Relaxed structures: In3NPAs

Superlattices of In3NPAs and In3NPSb were built with (0001) interfaces. Each has n planes of As and then n of Sb, and n was varied. Indices refer to the conventional cell of the ordered crystal (P3m1). Each stands free: its atoms and lattice relaxed, so the two kinds of layer share one in-plane lattice. The two pure crystals are given unstrained, in the same structure.

In6N2P2SbAs (P3m1), 2 + 2 superlattice, relaxed in PBE (Quantum ESPRESSO) (doubtful: the k-mesh, or the interpolation on it, may be too coarse):
{"group": "P3m1", "cell": {"a": 4.066, "c": 41.282}, "sites": [["As", "1a", 0, 0, 0.6892], ["As", "1a", 0, 0, 0.932], ["In", "1a", 0, 0, 0.2538], ["In", "1a", 0, 0, 0.5113], ["In", "1a", 0, 0, 0.7537], ["In", "1a", 0, 0, 0.9963], ["In", "1b", "1/3", "2/3", 0.1468], ["In", "1b", "1/3", "2/3", 0.4041], ["In", "1b", "1/3", "2/3", 0.6621], ["In", "1b", "1/3", "2/3", 0.9048], ["In", "1c", "2/3", "1/3", 0.0817], ["In", "1c", "2/3", "1/3", 0.3398], ["In", "1c", "2/3", "1/3", 0.5972], ["In", "1c", "2/3", "1/3", 0.839], ["N", "1b", "1/3", "2/3", 0.0952], ["N", "1b", "1/3", "2/3", 0.3522], ["N", "1b", "1/3", "2/3", 0.6091], ["N", "1b", "1/3", "2/3", 0.8521], ["P", "1c", "2/3", "1/3", 0.0191], ["P", "1c", "2/3", "1/3", 0.2761], ["P", "1c", "2/3", "1/3", 0.5332], ["P", "1c", "2/3", "1/3", 0.7762], ["Sb", "1a", 0, 0, 0.1839], ["Sb", "1a", 0, 0, 0.441]]}
